Relaxed structures: Sc2TaNbO8

In Sc2TaNbO8, one Sc atom in 4 (site 1 of 2) was replaced by Cd or Hf. All runs used one cell of 24 atoms, in which the atoms and the lattice relaxed.

Cd substituting for Sc (site 1 of 2) in Sc2TaNbO8 (P2), 1 in 4, spin-polarized, relaxed in PBEsol (VASP):
24
Lattice="-4.7057 0 -5.1191 4.9774 0 -5.1367 4.8415 -5.7277 -0.0088" pbc="T T T"
O 1.274 -0.634 -9.335
O 4.009 -5.135 -8.658
Sc 2.625 -3.886 -7.722
Ta 0.204 -0.964 -7.692
O 1.431 -2.247 -7.004
O 1.239 -5.096 -6.737
O 6.081 -5.135 -6.743
O 3.977 -0.535 -6.132
O 3.757 -3.614 -6.002
O -0.867 -0.634 -6.049
Nb 0.121 -4.698 -5.143
Nb 4.992 -4.698 -5.121
Cd 2.557 -1.85 -5.132
Sc -2.285 -1.824 -5.124
O 6.251 -3.511 -4.372
O 1.356 -3.614 -4.263
O 1.136 -0.535 -4.133
O 3.874 -5.096 -3.527
O -1.197 -2.188 -3.356
O 3.683 -2.247 -3.26
Ta 0.068 -1.006 -2.564
Sc 2.488 -3.886 -2.543
O 1.333 -2.188 -1.772
O 3.568 -3.511 -0.773

Hf substituting for Sc (site 1 of 2) in Sc2TaNbO8 (P2), 1 in 4, spin-polarized, relaxed in PBEsol (VASP):
24
Lattice="-4.6703 0 -5.0921 4.9595 0 -5.1269 4.8149 -5.6791 -0.0174" pbc="T T T"
O 1.311 -0.612 -9.276
O 4 -5.09 -8.616
Sc 2.641 -3.863 -7.679
Ta 0.217 -0.953 -7.664
O 1.478 -2.18 -6.854
O 1.25 -5.086 -6.732
O 6.064 -5.09 -6.747
O -0.877 -0.612 -6.052
O 3.914 -0.633 -6.065
O 3.664 -3.456 -5.883
Nb 0.144 -4.66 -5.128
Nb 4.96 -4.66 -5.108
Sc -2.263 -1.823 -5.101
Hf 2.552 -1.838 -5.118
O 1.44 -3.456 -4.353
O 6.226 -3.498 -4.34
O 1.19 -0.633 -4.171
O 3.854 -5.086 -3.504
O 3.626 -2.18 -3.382
O -1.172 -2.192 -3.346
Sc 2.463 -3.863 -2.557
Ta 0.072 -0.995 -2.555
O 1.316 -2.192 -1.764
O 3.549 -3.498 -0.804
